Crystal record: ZrCo6Ge6 (P6/mmm)

The starting structure is Materials Project mp-10359.

VASP relaxed the atoms and the lattice in PBE, with PBE PAW potentials (Co, Ge_d, Zr_sv), a 520 eV cutoff, Gaussian smearing of 0.1 eV and 6×6×4 k-points along the computed cell's own vectors. The spins are collinear and spin–orbit coupling is left out, so no moment has an orbital part. An atom's moment is the part within a sphere round it, so the atoms' moments needn't add up to the cell's.

Computing times, on virtual CPUs of a shared server
Method | k-points | Work | Runs | Total CPU time
PBE (VASP) | 6×6×4 | 1 cell of 13 atoms, relaxed | 5 | 4 h
A total includes any relaxation, mostly from another method's geometry, and further runs for band edges, spin states, other properties or references, whose cells and meshes can differ.

The PBE formation energy is against the pure elements, each relaxed by the same method, and has no fitted corrections. In a test on known compounds, such values lay typically 0.05 eV per atom from measured enthalpies, and over 0.18 in one case of ten. It doesn't show whether the crystal is stable against other compounds.

Net spin moment of the 13-atom cell: PBE gives 0.00 μB
Formation energy: PBE gives −0.328 eV/atom
Volume: PBE gives 13.30 Å³ per atom

In PBE the state given has no atom with a moment of 0.1 μB or more, and no gap or one of under 0.1 eV. Its spins started with sizes of 2.5 μB on Co. The crystal was first relaxed from a start with parallel spins, and two other patterns of signs were then tried at that geometry. Both ended with much the same moments as the first. An order that wasn't tried may lie lower. The relaxation kept the symmetry of the atoms and their starting spins. Any distortions of under 0.02 Å were then averaged out.

The crystal is hexagonal, P6/mmm (No. 191), with a = 5.067 Å, c = 7.773 Å. These and the sites are of the conventional cell, and the computed one has 13 atoms.

Element | Site | Position | Spin moment in PBE (μB)
Co | 6i | 0, 1/2, 0.2498 | 0.00
Ge | 2d | 1/3, 2/3, 1/2 | 0.00
Ge | 2e | 0, 0, 0.3400 | 0.00
Ge | 2c | 1/3, 2/3, 0 | 0.00
Zr | 1a | 0, 0, 0 | 0.00

The measured lattice constant a is 5.061 Å (Buchholz and Schuster, 1981), while PBE gives 5.067 Å. The measured lattice constant c is 7.808 Å (Buchholz and Schuster, 1981), while PBE gives 7.773 Å.